Relaxed structures: RbK5Cl6

In RbK5Cl6, every Cl atom was replaced by Br or I. Each began in the structure of RbK5Cl6, and the atoms and the lattice relaxed within its symmetry.

RbK5Br6 (C2/m), held on the lattice of RbK5Cl6, relaxed in PBEsol (GPAW):
{"group": "C2/m", "cell": {"a": 7.684, "b": 13.307, "c": 7.682, "beta": 109.49}, "sites": [["Br", "4i", 0.2416, 0, 0.2521], ["Br", "8j", 0.2435, 0.1708, 0.744], ["K", "2c", 0, 0, 0.5], ["K", "4g", 0, 0.1679, 0], ["K", "4h", 0, 0.337, 0.5], ["Rb", "2b", 0, 0.5, 0]]}
